Relaxed structures from a DFT study of Fe on Ge's site in GeSi (F-43m); ordered model

They can include metastable forms, forms that only their symmetry keeps from distorting, and reference structures, such as a clean host or a free molecule. Many lattices were held, and may come from another functional.

A supercell with the defect (1 Fe, 31 Ge and 32 Si atoms, charge -1, net moment 1 μB), relaxed in r2SCAN:
64
Lattice="0 11.1066 0 -11.1066 0 0 0 0 11.1066" pbc="T T T"
Ge -5.554 0.001 -0.001
Fe -0.001 0.001 -0.001
Ge -8.353 2.756 0.011
Ge -5.554 5.555 -0.001
Ge -0.001 5.555 -0.001
Ge -2.755 8.354 0.011
Si -9.803 1.305 1.303
Si -1.305 9.804 1.303
Si -4.157 1.388 1.386
Si -6.948 4.16 1.384
Si -1.388 4.157 1.386
Si -4.159 6.949 1.384
Si -9.72 6.952 1.386
Si -6.951 9.721 1.386
Ge -8.353 0.013 2.754
Ge -11.095 2.756 2.754
Ge -5.555 2.775 2.773
Ge -8.334 5.554 2.773
Ge -2.774 5.555 2.773
Ge -5.553 8.334 2.773
Ge -0.013 8.354 2.753
Ge -2.755 11.096 2.754
Si -6.948 1.385 4.158
Si -1.388 1.388 4.155
Si -9.723 4.16 4.158
Si -4.164 4.164 4.163
Si -6.944 6.945 4.163
Si -1.385 6.949 4.158
Si -9.72 9.721 4.155
Si -4.16 9.723 4.158
Ge -5.554 0.001 5.553
Ge -0.001 0.001 5.553
Ge -8.334 2.775 5.552
Ge -2.774 2.775 5.553
Ge -5.554 5.555 5.553
Ge -0.001 5.555 5.553
Ge -8.334 8.334 5.553
Ge -2.774 8.334 5.552
Si -9.72 1.388 6.95
Si -4.16 1.385 6.947
Si -6.944 4.165 6.943
Si -1.385 4.16 6.947
Si -9.723 6.949 6.947
Si -4.164 6.944 6.943
Si -6.948 9.723 6.947
Si -1.388 9.721 6.95
Ge -5.553 2.775 8.333
Ge -8.334 5.555 8.333
Ge -2.774 5.554 8.333
Ge -5.555 8.334 8.333
Ge -2.755 0.013 8.352
Ge -0.013 2.756 8.352
Ge -11.095 8.354 8.352
Ge -8.353 11.096 8.351
Si -6.951 1.388 9.719
Si -9.72 4.157 9.719
Si -4.159 4.16 9.722
Si -6.948 6.949 9.722
Si -1.388 6.952 9.719
Si -4.157 9.721 9.719
Si -1.305 1.305 9.802
Si -9.803 9.804 9.801
Ge -2.755 2.756 11.094
Ge -8.353 8.354 11.094

A supercell with the defect (1 Fe, 107 Ge and 108 Si atoms, charge -1, net moment 1 μB), relaxed in r2SCAN:
216
Lattice="0 16.6599 0 -16.6599 0 0 0 0 16.6599" pbc="T T T"
Ge -5.541 -0.001 0.001
Ge -13.89 2.77 0.001
Ge -8.328 2.775 -0.001
Ge -5.538 5.54 -0.001
Ge -11.107 5.553 -0.002
Ge -13.885 8.332 -0.001
Ge -8.332 8.328 0.001
Ge -2.774 8.331 0
Ge -11.12 11.121 -0.001
Ge -5.559 11.101 0.005
Ge -0.001 11.119 0.001
Ge -8.329 13.886 0
Ge -2.776 13.884 0.034
Fe -0.038 16.621 0.038
Si -15.353 1.306 1.227
Si -1.349 15.312 1.349
Si -9.721 1.386 1.385
Si -4.144 1.377 1.392
Si -12.498 4.162 1.379
Si -6.937 4.16 1.388
Si -1.386 4.154 1.386
Si -15.274 6.939 1.385
Si -9.72 6.94 1.386
Si -4.162 6.939 1.388
Si -12.5 9.723 1.388
Si -6.947 9.713 1.388
Si -1.388 9.723 1.388
Si -15.283 12.517 1.391
Si -9.721 12.498 1.388
Si -4.174 12.486 1.39
Si -12.506 15.274 1.386
Si -6.937 15.272 1.388
Ge -13.93 0.009 2.725
Ge -16.651 2.73 2.725
Ge -8.329 0 2.774
Ge -11.114 2.775 2.77
Ge -5.543 2.769 2.77
Ge -13.885 5.546 2.77
Ge -2.772 5.548 2.772
Ge -8.33 5.55 2.774
Ge -11.11 8.33 2.774
Ge -5.554 8.327 2.776
Ge 0 8.331 2.774
Ge -13.891 11.117 2.77
Ge -8.333 11.106 2.776
Ge -2.78 11.106 2.78
Ge -11.112 13.888 2.772
Ge -5.554 13.88 2.78
Ge -0.034 13.884 2.777
Ge -2.777 16.626 2.777
Si -12.521 1.381 4.138
Si -1.392 1.377 4.144
Si -15.279 4.139 4.138
Si -15.283 15.268 4.144
Si -6.938 1.386 4.163
Si -9.722 4.161 4.161
Si -4.162 4.161 4.162
Si -12.499 6.938 4.161
Si -6.943 6.938 4.164
Si -1.388 6.939 4.162
Si -15.274 9.722 4.163
Si -9.722 9.717 4.164
Si -4.166 9.714 4.166
Si -12.499 12.498 4.162
Si -6.945 12.494 4.166
Si -1.39 12.486 4.174
Si -9.721 15.272 4.162
Si -4.174 15.27 4.174
Ge -11.12 0.001 5.538
Ge -0.001 -0.001 5.541
Ge -13.887 2.773 5.542
Ge -8.329 2.775 5.549
Ge -2.77 2.769 5.543
Ge 0.001 5.54 5.538
Ge -11.108 5.552 5.55
Ge -13.885 8.331 5.549
Ge -13.891 13.89 5.543
Ge -5.551 5.55 5.551
Ge -8.33 8.33 5.552
Ge -2.776 8.327 5.554
Ge -11.11 11.109 5.551
Ge -5.553 11.107 5.553
Ge -0.005 11.1 5.559
Ge -8.333 13.884 5.554
Ge -2.78 13.88 5.554
Ge -5.56 16.655 5.56
Si -15.275 1.385 6.936
Si -9.723 1.387 6.935
Si -4.163 1.386 6.938
Si -12.498 4.162 6.935
Si -6.941 4.162 6.941
Si -1.388 4.16 6.937
Si -15.273 6.937 6.935
Si -9.72 6.94 6.941
Si -4.164 6.938 6.943
Si -12.498 9.719 6.941
Si -6.942 9.718 6.942
Si -1.388 9.713 6.947
Si -15.274 12.497 6.938
Si -9.722 12.496 6.943
Si -4.166 12.494 6.945
Si -12.5 15.272 6.937
Si -6.947 15.271 6.947
Si -1.388 15.272 6.937
Ge -13.884 0.001 8.328
Ge -8.332 -0.001 8.332
Ge -2.774 0 8.329
Ge -11.107 2.777 8.325
Ge -5.549 2.775 8.329
Ge 0.001 2.775 8.328
Ge -13.883 5.553 8.325
Ge -8.329 5.553 8.329
Ge -2.774 5.55 8.33
Ge -11.107 8.331 8.329
Ge -5.552 8.33 8.33
Ge -0.001 8.328 8.332
Ge -13.885 11.111 8.329
Ge -8.33 11.108 8.33
Ge -2.776 11.106 8.333
Ge -11.11 13.886 8.33
Ge -5.554 13.884 8.333
Ge 0 13.886 8.329
Si -12.494 1.389 9.716
Si -6.935 1.387 9.723
Si -1.385 1.386 9.721
Si -15.271 4.166 9.716
Si -9.717 4.164 9.717
Si -4.161 4.161 9.722
Si -12.496 6.943 9.717
Si -6.941 6.94 9.72
Si -1.386 6.94 9.72
Si -15.273 9.725 9.723
Si -9.72 9.719 9.72
Si -4.164 9.717 9.722
Si -12.499 12.499 9.722
Si -6.943 12.496 9.722
Si -1.388 12.498 9.721
Si -15.274 15.275 9.721
Si -9.72 15.274 9.72
Si -4.162 15.272 9.721
Ge -16.656 0.004 11.115
Ge -11.106 0.002 11.106
Ge -5.538 0.001 11.12
Ge -13.881 2.779 11.102
Ge -8.325 2.777 11.107
Ge -2.77 2.775 11.114
Ge -16.658 5.553 11.107
Ge -11.106 5.554 11.106
Ge -5.55 5.552 11.108
Ge -13.883 8.335 11.107
Ge -8.329 8.331 11.107
Ge -2.774 8.33 11.11
Ge -11.108 11.11 11.108
Ge -5.551 11.109 11.11
Ge 0.001 11.121 11.12
Ge -13.885 13.889 11.114
Ge -8.33 13.886 11.11
Ge -2.772 13.888 11.111
Si -15.263 1.397 12.498
Si -9.716 1.389 12.494
Si -4.138 1.381 12.521
Si -12.494 4.166 12.494
Si -6.935 4.162 12.498
Si -1.379 4.162 12.497
Si -15.271 6.944 12.494
Si -9.717 6.942 12.496
Si -4.161 6.938 12.499
Si -12.498 9.725 12.498
Si -6.941 9.719 12.498
Si -1.388 9.723 12.5
Si -15.279 12.522 12.521
Si -9.722 12.499 12.499
Si -4.162 12.498 12.499
Si -12.497 15.281 12.497
Si -6.937 15.272 12.5
Si -1.387 15.273 12.505
Ge -13.89 -0.001 13.889
Ge -8.328 0.001 13.885
Ge -2.725 0.008 13.93
Ge -11.102 2.779 13.881
Ge -5.543 2.773 13.887
Ge -0.001 2.77 13.89
Ge -2.77 5.546 13.885
Ge -13.881 5.557 13.881
Ge -8.325 5.553 13.883
Ge -11.107 8.335 13.883
Ge -5.549 8.331 13.885
Ge 0.001 8.332 13.885
Ge -13.887 11.117 13.887
Ge -8.329 11.111 13.885
Ge -2.77 11.117 13.891
Ge -16.651 13.935 13.93
Ge -11.114 13.889 13.885
Ge -5.543 13.89 13.891
Si -12.498 1.397 15.263
Si -6.936 1.385 15.275
Si -4.138 4.139 15.279
Si -15.263 4.162 15.263
Si -9.716 4.166 15.271
Si -12.494 6.944 15.271
Si -6.935 6.937 15.273
Si -1.385 6.939 15.274
Si -15.275 9.724 15.275
Si -9.723 9.725 15.273
Si -4.163 9.722 15.274
Si -12.521 12.522 15.279
Si -6.938 12.497 15.274
Si -1.391 12.517 15.283
Si -9.721 15.275 15.274
Si -4.144 15.268 15.283
Si -1.227 1.306 15.353
Si -15.353 15.433 15.353
Ge -11.115 0.004 16.656
Ge -2.725 2.73 16.651
Ge -16.656 5.545 16.656
Ge -13.93 13.935 16.651

A supercell with the defect (1 Fe, 31 Ge and 32 Si atoms, charge -1, net moment 1 μB), relaxed in HSE06 with r2SCAN's correction to the forces for the k-mesh:
64
Lattice="0 11.0927 0 -11.0927 0 0 0 0 11.0927" pbc="T T T"
Ge -8.329 2.763 0.012
Ge -0.001 5.547 0.001
Ge -2.754 8.339 0.021
Ge -5.546 11.091 0.001
Si -1.322 9.772 1.321
Si -9.746 1.347 1.354
Si -4.153 1.381 1.39
Si -1.388 4.149 1.388
Si -6.933 4.16 1.384
Si -9.712 6.94 1.39
Si -4.157 6.935 1.384
Si -6.944 9.705 1.387
Ge -8.332 0.011 2.765
Ge -11.082 2.761 2.765
Ge -5.546 2.77 2.769
Ge -8.322 5.547 2.769
Ge -2.77 5.547 2.77
Ge -5.546 8.322 2.77
Ge -0.021 8.339 2.754
Ge -2.755 11.072 2.755
Si -6.936 1.383 4.16
Si -1.39 1.381 4.153
Si -9.71 4.157 4.16
Si -4.16 4.156 4.16
Si -6.936 6.933 4.16
Si -1.384 6.935 4.157
Si -9.712 9.703 4.153
Si -4.158 9.709 4.158
Ge -5.544 0.002 5.544
Ge -8.323 2.77 5.546
Ge -2.769 2.77 5.546
Ge -11.091 5.549 5.544
Ge -5.546 5.546 5.546
Ge -8.323 8.323 5.546
Ge -2.77 8.322 5.546
Ge -0.001 11.091 5.546
Si -9.71 1.383 6.941
Si -4.16 1.383 6.936
Si -6.937 4.156 6.937
Si -1.384 4.16 6.933
Si -9.71 6.932 6.936
Si -4.16 6.933 6.936
Si -6.933 9.708 6.933
Si -1.388 9.705 6.944
Ge -2.765 0.01 8.332
Ge -5.547 2.77 8.323
Ge -0.011 2.763 8.329
Ge -8.323 5.546 8.323
Ge -2.769 5.546 8.323
Ge -11.082 8.328 8.332
Ge -5.546 8.323 8.322
Ge -8.329 11.081 8.329
Si -1.354 1.347 9.745
Si -6.942 1.383 9.71
Si -9.71 4.151 9.71
Si -4.16 4.157 9.71
Si -6.936 6.933 9.71
Si -1.39 6.94 9.712
Si -9.746 9.739 9.745
Si -4.153 9.702 9.712
Fe -11.07 0.023 11.07
Ge -2.765 2.761 11.082
Ge -5.544 5.549 11.091
Ge -8.332 8.328 11.082

A supercell with the defect (1 Fe, 31 Ge and 32 Si atoms, charge -1, net moment 1 μB), relaxed in PBEsol with r2SCAN's correction to the forces for the k-mesh:
64
Lattice="0 11.1205 0 -11.1205 0 0 0 0 11.1205" pbc="T T T"
Ge -8.377 2.744 0.021
Ge -5.558 5.562 0.004
Ge -2.746 8.375 0.003
Fe -0.002 11.119 0.001
Si -9.848 1.273 1.292
Si -1.276 9.845 1.277
Si -4.162 1.393 1.386
Si -6.962 4.159 1.386
Si -1.388 4.16 1.388
Si -9.728 6.959 1.386
Si -4.156 6.964 1.383
Si -6.961 9.733 1.388
Ge -0.003 8.375 2.745
Ge -2.746 11.118 2.746
Ge -8.364 0.016 2.754
Ge -11.104 2.757 2.754
Ge -5.561 2.779 2.778
Ge -8.341 5.56 2.778
Ge -2.774 5.565 2.774
Ge -5.556 8.347 2.774
Si -6.957 1.387 4.167
Si -1.386 1.393 4.162
Si -9.733 4.163 4.167
Si -4.167 4.172 4.167
Si -6.949 6.954 4.167
Si -1.383 6.964 4.157
Si -9.728 9.734 4.162
Si -4.157 9.738 4.157
Ge -11.118 0.002 5.56
Ge -8.345 2.775 5.564
Ge -2.778 2.779 5.561
Ge -5.56 5.561 5.56
Ge -0.004 5.562 5.558
Ge -8.342 8.343 5.561
Ge -2.774 8.347 5.556
Ge -5.559 11.117 5.558
Si -4.167 6.954 6.949
Si -9.735 1.386 6.968
Si -4.167 1.387 6.957
Si -6.953 4.168 6.953
Si -1.386 4.159 6.961
Si -9.733 6.954 6.957
Si -6.962 9.734 6.962
Si -1.388 9.733 6.961
Ge -5.564 2.775 8.346
Ge -8.345 5.556 8.345
Ge -2.778 5.56 8.342
Ge -5.561 8.342 8.342
Ge -2.755 0.016 8.363
Ge -0.021 2.744 8.376
Ge -11.104 8.366 8.363
Ge -8.376 11.1 8.376
Si -6.969 1.386 9.735
Si -9.735 4.152 9.735
Si -4.167 4.163 9.733
Si -6.957 6.954 9.733
Si -1.386 6.959 9.728
Si -4.162 9.734 9.728
Si -1.293 1.273 9.847
Si -9.848 9.828 9.847
Ge -5.56 0.002 11.118
Ge -2.754 2.757 11.104
Ge -11.118 5.56 11.118
Ge -8.364 8.367 11.104
